Relaxed structures from a DFT study of interstitial Cu in MgO (Fm-3m)

They can include metastable forms and reference structures, such as a clean host or a free molecule. Learned potentials proposed many of the starting structures, and made any amorphous part.

A periodic cell (CuMg39O39, charge +1), relaxed in r2SCAN:
79
Lattice="-6.306 4.204 6.306 -6.306 -6.306 4.204 6.306 4.204 6.306" pbc="T T T"
Mg -1.892 -0.203 1.898
O -2.087 -2.145 2.089
O 0.049 -0.019 2.083
Cu -3.163 1.052 3.171
Mg -4.209 -4.213 4.202
O -4.222 -2.152 4.219
Mg -2.099 -2.12 4.209
Mg 0.026 -0.002 4.207
O 0.054 2.12 4.216
Mg 2.116 2.095 4.207
O -2.018 -0.074 4.268
O -4.291 2.181 4.269
Mg -4.431 -0.222 4.41
Mg -1.877 2.314 4.407
Mg -6.282 -4.206 6.297
O -4.203 -4.213 6.309
O -6.296 -2.096 6.306
Mg -4.199 -2.15 6.348
O -2.117 -2.103 6.31
Mg -6.354 0.001 6.343
O -4.22 -0.013 6.344
Mg -2.1 0.003 6.322
O 0.005 0.016 6.31
O -6.32 2.097 6.311
Mg -4.208 2.109 6.316
O -2.087 2.119 6.343
O 2.115 2.092 6.304
Mg 0.048 2.101 6.354
O 2.027 4.13 8.34
O -8.391 -2.058 8.417
Mg -6.257 -2.062 8.403
O -4.192 -2.104 8.414
Mg -2.099 -2.103 8.399
Mg -8.422 0 8.405
O -6.306 -0.001 8.405
Mg -4.191 -0.001 8.404
O -2.103 -0.001 8.404
Mg -0.003 -0.002 8.405
Mg -6.261 2.063 8.406
O -4.193 2.102 8.395
Mg -2.099 2.101 8.41
O -0.004 2.092 8.422
Mg 2.1 2.077 8.41
Mg -4.192 4.208 8.399
O -2.104 4.208 8.412
Mg -0.025 4.196 8.405
O -10.498 -2.094 10.506
O -6.318 -2.101 10.5
Mg -4.206 -2.112 10.493
O -2.087 -2.121 10.466
O -8.42 0.007 10.508
Mg -6.352 -0.003 10.468
O -4.221 0.009 10.465
Mg -2.103 -0.007 10.486
O 0 -0.019 10.5
Mg -0.052 2.046 10.508
O -6.293 2.092 10.505
Mg -4.198 2.144 10.463
O -2.117 2.098 10.5
O -4.203 4.209 10.501
Mg -2.117 4.197 10.502
O -0.055 4.186 10.525
O -2.104 6.299 10.5
Mg -0.027 6.312 10.507
Mg -8.415 -2.059 10.552
Mg -4.418 0.207 12.402
O -2.028 0.063 12.542
Mg -8.421 0.004 12.615
O -6.356 0.014 12.591
O -4.221 2.144 12.591
Mg -2.101 2.115 12.601
Mg -6.355 2.152 12.608
Mg -4.207 4.208 12.608
O -2.114 4.193 12.608
Mg -2.109 6.262 12.567
O -6.313 2.11 14.694
Mg -4.208 2.125 14.707
O -4.207 4.202 14.711
Mg -6.261 2.099 16.764

A periodic cell (CuMg39O39, charge +3, atomic moments summing to 1.9 μB), relaxed in r2SCAN:
79
Lattice="-6.306 4.204 6.306 -6.306 -6.306 4.204 6.306 4.204 6.306" pbc="T T T"
Mg -1.815 -0.31 1.857
O -2.074 -2.182 2.093
O 0.059 -0.026 2.095
Cu -3.128 1.036 3.092
Mg -4.202 -4.233 4.215
O -4.214 -2.171 4.223
Mg -2.1 -2.174 4.212
O -2.101 -0.067 4.191
Mg 0.064 -0.004 4.205
O -4.19 2.143 4.18
O 0.044 2.104 4.218
Mg 2.123 2.088 4.209
Mg -4.44 -0.265 4.436
Mg -1.856 2.351 4.449
Mg -6.236 -4.213 6.311
O -4.189 -4.225 6.311
O -6.296 -2.114 6.313
O -2.113 -2.093 6.297
O -4.206 -0.01 6.337
O -0.02 0.015 6.293
O -6.286 2.09 6.292
O -2.088 2.101 6.346
O 2.121 2.098 6.327
O -4.18 4.182 6.289
O 0.018 4.194 6.327
O 4.222 4.18 6.28
Mg -4.19 -2.166 6.357
Mg -6.347 -0.008 6.351
Mg -2.106 -0.003 6.361
Mg -4.192 2.101 6.354
Mg 0.057 2.095 6.369
Mg -2.101 4.243 6.365
O -8.383 -2.058 8.424
Mg -6.24 -2.066 8.409
O -4.185 -2.112 8.415
Mg -2.097 -2.117 8.401
Mg -8.406 -0.015 8.412
O -6.288 -0.014 8.412
Mg -4.182 -0.014 8.414
O -2.09 -0.015 8.414
Mg -0.001 -0.011 8.413
Mg -6.228 2.031 8.414
Mg 2.103 2.022 8.422
O -4.181 2.087 8.412
Mg -2.094 2.09 8.424
O 0.008 2.088 8.435
O 2.087 4.108 8.43
Mg -4.178 4.197 8.409
O -2.104 4.19 8.422
Mg -0.056 4.179 8.421
Mg -12.543 -2.116 10.451
Mg -4.196 -2.126 10.471
O -8.415 -0.015 10.515
Mg -6.357 -0.019 10.469
O -4.208 -0.01 10.495
Mg -2.102 -0.017 10.466
O -0.014 -0.037 10.528
Mg -0.048 2.03 10.52
O -6.303 2.099 10.509
O -2.11 2.074 10.526
Mg -4.186 2.152 10.465
O -4.191 4.207 10.511
Mg -2.113 4.191 10.507
O -0.036 4.186 10.524
O -2.104 6.296 10.503
Mg -0.053 6.298 10.503
Mg -4.475 0.279 12.385
Mg -8.422 -0.009 12.62
O -6.354 -0.002 12.604
O -2.071 0.077 12.627
Mg -6.369 2.161 12.608
O -4.217 2.162 12.6
Mg -2.09 2.158 12.611
Mg -4.204 4.214 12.607
O -2.104 4.195 12.613
Mg -2.104 6.237 12.555
O -6.291 2.084 14.693
Mg -4.194 2.153 14.708
O -4.21 4.191 14.717

A periodic cell (CuMg39O39, charge -1), relaxed in r2SCAN:
79
Lattice="-6.306 4.204 6.306 -6.306 -6.306 4.204 6.306 4.204 6.306" pbc="T T T"
Mg -1.894 -0.206 1.902
O -2.078 -2.168 2.082
O 0.066 -0.032 2.072
Cu -3.157 1.049 3.158
Mg -4.209 -4.208 4.205
O -4.233 -2.168 4.238
Mg -2.094 -2.125 4.216
Mg 0.031 -0.007 4.213
O 0.068 2.132 4.228
Mg 2.114 2.093 4.21
Mg -4.421 -0.214 4.403
O -1.908 -0.186 4.381
O -4.401 2.296 4.373
Mg -1.888 2.309 4.402
Mg -6.277 -4.202 6.292
O -4.2 -4.21 6.323
O -6.267 -2.066 6.313
O -2.127 -2.135 6.348
Mg -6.346 0.005 6.341
Mg -2.093 0.002 6.325
O 0.037 0.02 6.341
O -6.351 2.09 6.342
Mg -4.214 2.117 6.314
O 2.122 2.056 6.273
Mg 2.096 4.187 6.289
Mg -4.198 -2.139 6.351
O -4.226 -0.018 6.364
O -2.077 2.137 6.362
Mg 0.048 2.105 6.356
O 1.913 4.015 8.232
Mg -6.262 -2.063 8.399
O -4.19 -2.107 8.423
Mg -2.099 -2.105 8.404
O -8.382 -2.037 8.422
Mg -8.416 -0.001 8.405
O -6.307 -0.002 8.406
Mg -4.198 -0.001 8.405
O -2.119 0 8.404
Mg -0.005 -0.001 8.405
Mg -6.264 2.062 8.412
O -4.19 2.103 8.387
Mg -2.1 2.104 8.405
O -0.036 2.062 8.426
Mg 2.094 2.07 8.409
Mg -4.194 4.209 8.396
O -2.108 4.222 8.41
Mg -0.031 4.191 8.401
O -2.076 -2.14 10.449
O -4.228 0.014 10.448
O -10.488 -2.057 10.538
Mg -8.416 -2.056 10.543
O -6.347 -2.093 10.47
O -8.422 0.014 10.511
Mg -6.347 -0.008 10.471
Mg -2.097 -0.006 10.482
O 0.031 -0.022 10.47
Mg -0.053 2.045 10.511
O -6.26 2.059 10.497
Mg -4.194 2.134 10.46
O -2.124 2.13 10.463
O -4.201 4.206 10.487
Mg -2.116 4.194 10.5
O -0.071 4.174 10.537
O -2.108 6.286 10.503
Mg -0.033 6.318 10.511
Mg -4.415 0.207 12.413
O -1.915 0.175 12.428
Mg -8.42 0.006 12.617
O -6.373 0.026 12.58
Mg -2.098 2.118 12.594
Mg -6.361 2.156 12.605
O -4.234 2.165 12.573
Mg -4.205 4.206 12.605
O -2.113 4.186 12.606
Mg -2.113 6.258 12.575
O -6.345 2.142 14.691
Mg -4.213 2.133 14.708
O -4.194 4.203 14.711
Mg -6.257 2.096 16.761

A periodic cell (CuMg39O39, atomic moments summing to 0.7 μB), relaxed in r2SCAN:
79
Lattice="-6.306 4.204 6.306 -6.306 -6.306 4.204 6.306 4.204 6.306" pbc="T T T"
Mg -1.898 -0.201 1.901
O -2.083 -2.157 2.085
O 0.055 -0.025 2.078
Cu -3.159 1.05 3.163
Mg -4.207 -4.208 4.203
O -4.226 -2.157 4.227
Mg -2.097 -2.118 4.213
Mg 0.024 -0.004 4.209
O 0.057 2.124 4.222
Mg 2.111 2.093 4.208
O -1.979 -0.115 4.313
O -4.33 2.224 4.309
Mg -4.419 -0.212 4.406
Mg -1.89 2.307 4.404
Mg -6.283 -4.205 6.295
O -4.2 -4.21 6.315
O -6.285 -2.086 6.308
Mg -4.197 -2.144 6.347
O -2.118 -2.116 6.328
Mg -6.349 0.003 6.34
Mg -2.098 0.002 6.321
O 0.016 0.015 6.322
O -6.332 2.096 6.322
Mg -4.21 2.113 6.313
O 2.114 2.076 6.293
Mg 2.097 4.19 6.291
O -4.224 -0.016 6.356
O -2.082 2.126 6.353
Mg 0.045 2.101 6.353
O 1.984 4.087 8.297
Mg -6.261 -2.065 8.402
O -4.193 -2.107 8.416
Mg -2.1 -2.104 8.403
O -8.387 -2.049 8.42
Mg -8.422 -0.001 8.405
O -6.308 -0.002 8.405
Mg -4.193 -0.001 8.405
O -2.106 0 8.405
Mg -0.003 -0.001 8.404
Mg -6.264 2.063 8.409
O -4.194 2.104 8.394
Mg -2.101 2.102 8.407
O -0.016 2.081 8.421
Mg 2.098 2.079 8.409
Mg -4.195 4.21 8.398
O -2.108 4.213 8.41
Mg -0.023 4.195 8.403
O -10.496 -2.078 10.519
Mg -8.416 -2.06 10.547
O -6.329 -2.098 10.488
O -2.082 -2.129 10.459
O -8.419 0.009 10.511
Mg -6.348 -0.005 10.47
O -4.224 0.012 10.455
Mg -2.1 -0.006 10.487
O 0.014 -0.017 10.487
Mg -0.049 2.048 10.509
O -6.282 2.081 10.502
Mg -4.196 2.14 10.464
O -2.117 2.111 10.483
O -4.201 4.207 10.496
Mg -2.114 4.196 10.5
O -0.059 4.18 10.53
O -2.108 6.294 10.503
Mg -0.026 6.314 10.508
Mg -4.411 0.201 12.407
O -1.985 0.105 12.496
Mg -8.418 0.004 12.617
O -6.362 0.019 12.585
Mg -2.1 2.113 12.597
Mg -6.354 2.151 12.608
O -4.227 2.152 12.583
Mg -4.206 4.205 12.607
O -2.112 4.192 12.606
Mg -2.112 6.263 12.571
O -6.324 2.122 14.695
Mg -4.21 2.124 14.707
O -4.203 4.203 14.711
Mg -6.261 2.099 16.764

A periodic cell (CuMg39O39, charge +2, atomic moments summing to 0.9 μB), relaxed in r2SCAN:
79
Lattice="-6.306 4.204 6.306 -6.306 -6.306 4.204 6.306 4.204 6.306" pbc="T T T"
Mg -1.857 -0.235 1.893
O -2.085 -2.149 2.087
O 0.059 -0.021 2.08
Cu -3.148 1.053 3.239
Mg -4.212 -4.222 4.202
O -4.225 -2.168 4.217
Mg -2.093 -2.154 4.199
O -2.005 -0.083 4.156
Mg 0.064 -0.006 4.198
O 0.076 2.122 4.218
Mg 2.125 2.1 4.208
Mg -4.496 -0.279 4.407
Mg -1.811 2.38 4.413
Mg -6.254 -4.208 6.304
O -4.196 -4.217 6.305
Mg -4.192 -2.156 6.346
O -6.293 -2.099 6.307
O -2.117 -2.083 6.288
Mg -6.365 0.004 6.344
O -4.212 0.001 6.307
Mg -2.104 0.005 6.327
O -0.016 0.022 6.291
O -6.303 2.099 6.29
Mg -4.208 2.11 6.319
O -2.095 2.111 6.311
O 2.118 2.11 6.326
O 0.004 4.203 6.312
Mg 0.058 2.101 6.361
O -4.186 -2.096 8.411
Mg -2.104 -2.096 8.398
O -8.389 -2.041 8.416
Mg -6.235 -2.044 8.403
Mg -8.418 0.004 8.404
O -6.292 0.002 8.403
Mg -4.185 0.001 8.402
O -2.104 0.001 8.402
Mg -0.011 -0.001 8.404
Mg -6.247 2.054 8.404
O -4.188 2.095 8.394
Mg -2.104 2.097 8.408
O -0.009 2.095 8.425
Mg 2.094 2.054 8.418
Mg -4.186 4.202 8.396
O -2.112 4.199 8.409
Mg -0.054 4.193 8.413
O 2.038 4.149 8.457
O -10.498 -2.112 10.483
Mg -4.206 -2.112 10.491
O -2.099 -2.112 10.49
O -8.419 0 10.506
Mg -6.353 -0.004 10.467
O -4.209 -0.007 10.491
Mg -2.107 -0.012 10.482
O -0.018 -0.027 10.518
Mg -0.072 2.028 10.512
O -6.291 2.091 10.501
Mg -4.197 2.142 10.464
O -2.124 2.076 10.519
O -4.193 4.209 10.504
Mg -2.126 4.195 10.504
O -0.077 4.186 10.524
O -2.114 6.309 10.501
Mg -0.065 6.319 10.496
O 2.005 6.391 10.459
Mg -8.416 -2.051 10.553
Mg -4.452 0.231 12.405
Mg -8.427 0.004 12.611
O -6.367 0.011 12.59
O -4.219 2.148 12.592
Mg -2.097 2.142 12.608
Mg -6.361 2.16 12.601
Mg -4.211 4.214 12.607
O -2.119 4.201 12.611
Mg -2.109 6.26 12.567
O -2.037 0.049 12.657
O -6.321 2.112 14.691
Mg -4.218 2.158 14.696
O -4.216 4.205 14.71
Mg -6.26 2.097 16.758

A periodic cell (CuMg39O39, charge +2, atomic moments summing to 0.9 μB), relaxed in r2SCAN:
79
Lattice="-6.306 4.204 6.306 -6.306 -6.306 4.204 6.306 4.204 6.306" pbc="T T T"
O -2.128 -2.079 2.089
O -0.021 0.01 2.089
Mg -2.106 0.074 2.155
Mg -4.204 -4.196 4.2
O -4.222 -2.087 4.232
Mg -2.114 -2.087 4.205
Mg -4.165 0.012 4.215
O -2.102 0.008 4.206
Mg -0.023 0.005 4.202
O -4.18 2.117 4.193
Mg -2.104 2.117 4.212
O -0.024 2.093 4.206
Mg 2.041 2.098 4.208
Mg -6.307 -4.219 6.31
O -4.18 -4.226 6.324
O -6.293 -2.19 6.327
Mg -4.115 -2.195 6.316
O -2.086 -2.13 6.329
O -4.106 -0.016 6.326
Mg -2.079 0.001 6.306
O -0.029 0.014 6.31
Mg -4.138 2.134 6.3
O -2.101 2.12 6.308
Mg -0.049 2.113 6.315
O 1.976 2.14 6.323
O -6.169 2.246 6.281
Mg -5.948 -0.348 6.502
Mg 3.814 2.474 6.516
O -8.411 -2.083 8.398
O -4.214 -2.094 8.417
Mg -2.101 -2.056 8.417
Mg -8.442 0.004 8.424
O -6.317 0.008 8.386
O -2.101 0.014 8.415
Mg -0.019 0.017 8.411
Mg -6.304 2.13 8.417
O -4.211 2.111 8.399
Mg -2.11 2.088 8.388
O -0.034 2.133 8.442
Mg -4.242 4.206 8.371
O -2.109 4.212 8.399
Mg -0.017 4.215 8.399
O 2.077 4.214 8.421
Mg -6.337 -2.158 8.459
Mg -4.152 0.029 8.457
Mg 2.014 2.112 8.477
Mg -2.275 4.057 10.356
Mg 0.153 6.469 10.356
O -10.497 -2.071 10.498
Mg -8.421 -2.076 10.502
O -6.346 -2.073 10.518
Mg -4.32 -1.995 10.512
O -2.143 -1.996 10.524
Mg 0.009 -2.026 10.502
O -8.416 0.026 10.503
Mg -6.338 0.025 10.504
O -4.236 0.03 10.511
Mg -2.109 0.03 10.518
O 0.001 0.013 10.512
O -6.337 2.107 10.495
Mg -4.257 2.095 10.513
O -2.127 2.086 10.508
Mg -0.022 2.069 10.529
O -4.251 4.205 10.497
O -0.008 4.216 10.615
O -2.116 6.305 10.61
Cu -1.072 5.277 11.966
Mg -8.403 -0.009 12.588
O -6.317 0.004 12.604
Mg -4.191 0.013 12.589
O -2.111 0.011 12.62
Mg -2.138 2.049 12.617
Mg -6.323 2.138 12.586
O -4.243 2.094 12.611
O -2.263 4.085 12.594
Mg -4.298 4.197 12.612
O -6.311 2.138 14.708
Mg -4.185 2.153 14.71
O -4.226 4.24 14.707

A periodic cell (CuMg39O39, charge +1), relaxed in r2SCAN:
79
Lattice="-6.306 4.204 6.306 -6.306 -6.306 4.204 6.306 4.204 6.306" pbc="T T T"
O 0.036 -0.005 2.116
Mg -1.935 0.146 2.271
Mg -2.096 -2.121 4.244
Mg -4.206 -0.02 4.222
O -2.099 -0.008 4.242
Mg 0.031 -0.02 4.248
O -4.19 2.081 4.196
Mg -2.112 2.116 4.237
O -0.028 2.082 4.191
Mg 2.089 2.08 4.183
Mg -4.202 -4.277 4.26
O -4.233 -2.139 4.274
O 1.965 2.015 6.194
Mg -6.28 -4.199 6.312
O -4.202 -4.229 6.321
O -6.318 -2.127 6.319
Mg -4.199 -2.128 6.32
O -2.105 -2.126 6.315
Mg -6.255 -0.067 6.318
O -4.196 -0.025 6.305
Mg -2.109 -0.025 6.315
O -0.018 -0.032 6.329
O -6.234 2.062 6.288
Mg -4.187 2.083 6.301
O -2.115 2.085 6.314
Mg -0.049 2.074 6.303
Mg -6.289 4.181 6.31
O -4.207 4.175 6.317
Mg -2.119 4.191 6.312
O -0.046 4.197 6.295
Cu 3.139 2.942 7.361
O -8.425 -2.109 8.416
Mg -6.353 -2.126 8.387
O -4.223 -2.115 8.383
Mg -2.109 -2.13 8.394
Mg -0.063 -0.079 8.412
Mg -8.408 -0.016 8.422
O -6.294 -0.031 8.407
Mg -4.204 0.008 8.382
O -2.124 -0.031 8.412
Mg -6.268 2.081 8.426
O -4.202 2.082 8.411
Mg -2.129 2.072 8.41
O -0.085 2.066 8.438
Mg -4.2 4.175 8.421
O -2.111 4.176 8.402
Mg -0.029 4.188 8.407
O -8.28 2.031 8.528
O 2.048 4.222 8.453
Mg 1.813 1.869 8.68
Mg -4.387 -1.947 10.349
Mg 0.063 6.284 10.445
O -2.06 -2.091 10.478
O -8.426 -0.021 10.527
Mg -6.349 0.022 10.509
O -4.221 0.013 10.502
Mg -2.111 -0.014 10.51
O -0.002 -0.017 10.517
O -6.297 2.094 10.534
Mg -4.214 2.086 10.524
O -2.126 2.071 10.522
Mg -2.12 4.134 10.463
O -4.197 4.174 10.515
O -0.013 4.178 10.518
O -2.081 6.265 10.451
Mg -0.074 2.08 10.577
Mg -1.829 6.075 12.355
Mg -8.406 -0.023 12.605
O -6.304 -0.02 12.594
Mg -4.206 -0.005 12.606
O -2.099 0.008 12.62
Mg -6.308 2.082 12.617
O -4.21 2.085 12.626
Mg -2.127 2.082 12.628
Mg -4.215 4.177 12.62
O -2.087 4.153 12.606
O -6.312 2.061 14.718
Mg -4.209 2.079 14.721
O -4.23 4.153 14.742

A periodic cell (CuMg39O39, charge +1), relaxed in r2SCAN:
79
Lattice="-6.306 4.204 6.306 -6.306 -6.306 4.204 6.306 4.204 6.306" pbc="T T T"
O -2.14 -2.064 2.12
O -0.024 0.022 2.101
Mg -2.109 0.07 2.156
Mg -4.206 -4.194 4.205
O -4.216 -2.092 4.23
Mg -2.112 -2.089 4.204
Mg -4.191 0.011 4.21
O -2.112 0.014 4.213
Mg -0.024 0.009 4.198
O -4.178 2.118 4.192
Mg -2.106 2.118 4.215
O -0.018 2.1 4.216
Mg 2.063 2.102 4.206
Mg -6.308 -4.213 6.314
O -4.199 -4.218 6.313
O -6.29 -2.179 6.331
Mg -4.13 -2.178 6.312
O -2.091 -2.112 6.31
O -4.118 -0.018 6.328
Mg -2.086 -0.001 6.309
O -0.022 0.011 6.306
Mg -4.159 2.131 6.307
O -2.106 2.113 6.31
Mg -0.044 2.11 6.321
O 1.989 2.143 6.327
O -6.155 2.267 6.329
Mg -5.996 -0.301 6.505
Mg 3.866 2.425 6.507
O -8.411 -2.094 8.417
O -4.223 -2.088 8.417
Mg -2.106 -2.077 8.409
Mg -8.428 0.013 8.394
O -6.297 -0.005 8.425
O -2.098 0.005 8.416
Mg -0.014 0.014 8.415
Mg -6.312 2.124 8.387
O -4.2 2.11 8.417
Mg -2.109 2.087 8.392
O -0.031 2.114 8.429
Mg -4.244 4.209 8.377
O -2.12 4.202 8.394
Mg -0.02 4.21 8.414
O 2.087 4.214 8.409
Mg -6.334 -2.149 8.462
Mg -4.154 0.024 8.458
Mg 2.025 2.11 8.473
Mg -2.262 4.076 10.377
Mg 0.134 6.456 10.375
O -10.498 -2.066 10.503
Mg -8.423 -2.077 10.509
O -6.343 -2.079 10.526
Mg -4.304 -2.013 10.515
O -2.146 -2.004 10.526
Mg 0.004 -2.04 10.506
O -8.417 0.023 10.501
Mg -6.339 0.027 10.508
O -4.229 0.025 10.516
Mg -2.107 0.028 10.519
O -0.007 0.016 10.517
O -6.333 2.115 10.491
Mg -4.253 2.095 10.515
O -2.126 2.083 10.507
Mg -0.019 2.089 10.525
O -4.257 4.204 10.496
O 0.022 4.184 10.517
O -2.149 6.341 10.511
Cu -1.064 5.268 11.905
Mg -8.409 -0.007 12.605
O -6.313 0.008 12.595
Mg -4.196 0.014 12.595
O -2.111 0.019 12.621
Mg -6.323 2.13 12.586
O -4.248 2.09 12.615
Mg -2.134 2.07 12.622
O -2.279 4.067 12.639
Mg -4.276 4.201 12.618
O -6.31 2.143 14.701
Mg -4.188 2.146 14.716
O -4.229 4.233 14.723

A periodic cell (CuMg80O80, charge +1), relaxed in r2SCAN:
161
Lattice="-4.204 8.408 8.408 -8.408 8.408 -4.204 -4.204 -8.408 8.408" pbc="T T T"
O -4.205 4.202 -2.1
Mg -8.416 6.306 -2.098
O -6.31 6.304 -2.103
O -8.406 8.397 -2.109
O -4.2 2.104 -0.001
Mg -2.103 2.097 -0.008
Mg -8.41 4.206 0.001
O -6.308 4.205 -0.003
Mg -4.206 4.199 -0.008
Mg -10.507 6.304 0.003
O -8.41 6.304 -0.002
Mg -6.316 6.302 -0.01
O -10.507 8.403 0
Mg -8.406 8.39 -0.002
O -4.19 0.008 2.104
Mg -2.1 -0.006 2.097
Mg -6.25 0.053 2.102
O -10.51 2.107 2.1
Mg -8.404 2.12 2.103
O -6.297 2.114 2.103
Mg -4.193 2.11 2.097
O -2.093 2.091 2.09
Mg -10.506 4.205 2.101
O -8.405 4.205 2.098
Mg -6.309 4.204 2.094
O -4.211 4.21 2.088
O -10.506 6.303 2.104
Mg -8.409 6.303 2.099
O -6.316 6.306 2.092
Mg -10.51 8.388 2.105
O -8.409 8.402 2.102
Mg -6.311 8.403 2.101
O -10.528 10.46 2.119
Mg -8.397 10.478 2.113
Mg -10.731 12.389 2.314
O -2.176 4.127 4.13
O -2.103 -4.203 4.207
O -4.191 -2.102 4.215
O -10.507 0.012 4.214
O -6.306 -0.002 4.207
Mg -4.197 -0.005 4.205
Mg -10.508 2.106 4.198
O -8.405 2.113 4.21
Mg -6.307 2.106 4.203
O -4.213 2.09 4.207
Mg -2.109 2.072 4.192
O -10.499 4.203 4.194
Mg -8.398 4.207 4.193
O -6.306 4.205 4.2
Mg -4.231 4.194 4.191
O -12.607 6.303 4.205
Mg -10.501 6.304 4.201
O -8.404 6.304 4.201
Mg -6.322 6.309 4.199
O -4.25 6.323 4.184
Mg -12.61 8.402 4.204
O -10.51 8.395 4.212
Mg -8.407 8.4 4.209
O -6.317 8.414 4.202
O -8.415 10.498 4.216
O -10.529 12.594 4.246
Mg -6.253 -2.105 4.257
Mg -8.41 0.05 4.253
Mg -10.509 10.456 4.257
Mg -6.303 -4.209 6.313
O -4.2 -4.204 6.309
Mg -8.409 -2.104 6.318
O -6.3 -2.103 6.317
Mg -4.192 -2.107 6.317
Mg -10.511 -0.005 6.307
O -8.408 0.004 6.314
Mg -6.311 -0.006 6.311
O -4.209 -0.013 6.309
Mg -4.256 2.047 6.304
Mg -12.611 2.052 6.256
O -10.506 2.103 6.306
Mg -8.403 2.106 6.31
O -6.315 2.095 6.306
O -12.592 4.187 6.264
Mg -10.457 4.206 6.257
O -8.397 4.204 6.301
Mg -6.32 4.204 6.305
O -4.253 4.185 6.322
Mg -12.598 6.315 6.282
O -10.495 6.3 6.298
Mg -8.399 6.311 6.303
O -6.309 6.307 6.305
Mg -4.236 6.318 6.314
O -12.614 8.418 6.298
Mg -10.504 8.4 6.316
O -8.407 8.406 6.309
Mg -6.314 8.413 6.308
Mg -12.613 10.514 6.312
O -10.512 10.503 6.317
Mg -8.406 10.505 6.314
O -12.621 12.611 6.317
Mg -10.515 12.608 6.321
Mg -12.401 3.997 8.204
O -12.534 6.378 8.339
O -4.201 -6.312 8.397
O -6.303 -4.206 8.405
Mg -4.198 -4.208 8.393
O -8.412 -2.103 8.397
Mg -6.303 -2.104 8.395
O -10.504 -0.013 8.406
Mg -8.403 -0.005 8.403
O -6.305 0.004 8.399
O -12.593 2.057 8.392
Mg -10.46 2.051 8.41
O -8.398 2.096 8.409
Mg -6.311 2.106 8.404
O -4.206 2.102 8.407
O -10.463 4.186 8.393
Mg -8.393 4.204 8.41
O -6.317 4.204 8.414
Mg -10.477 6.316 8.4
O -8.403 6.307 8.41
Mg -6.313 6.311 8.411
O -4.219 6.3 8.417
Mg -12.6 8.437 8.4
O -10.496 8.418 8.416
Mg -8.399 8.413 8.406
O -6.306 8.406 8.405
Mg -4.209 8.401 8.399
O -12.611 10.514 8.41
Mg -10.504 10.516 8.408
Mg -4.258 4.206 8.46
Cu -13.67 5.257 9.478
Mg -6.312 -4.215 10.481
Mg -8.458 -2.104 10.458
O -6.32 -2.085 10.466
O -8.406 -0.002 10.508
Mg -6.303 0.05 10.461
O -10.498 2.088 10.507
Mg -8.406 2.106 10.511
O -6.307 2.113 10.505
Mg -10.479 4.192 10.523
O -8.406 4.206 10.515
Mg -6.315 4.207 10.521
O -10.459 6.324 10.529
Mg -8.389 6.31 10.515
O -6.308 6.305 10.514
Mg -14.726 8.439 10.519
O -12.594 8.455 10.527
O -12.528 4.123 10.582
O -14.8 6.391 10.584
Mg -12.39 6.523 10.72
Mg -6.517 -1.891 12.402
O -6.322 0.046 12.594
Mg -8.46 0.052 12.613
Mg -10.518 2.108 12.616
O -8.414 2.113 12.611
Mg -6.308 2.12 12.611
Mg -12.603 4.193 12.638
O -10.5 4.209 12.626
Mg -8.402 4.204 12.62
Mg -14.727 6.316 12.636
O -12.596 6.322 12.654
O -8.422 0.013 14.707
O -10.513 2.104 14.714
Mg -8.413 2.108 14.714
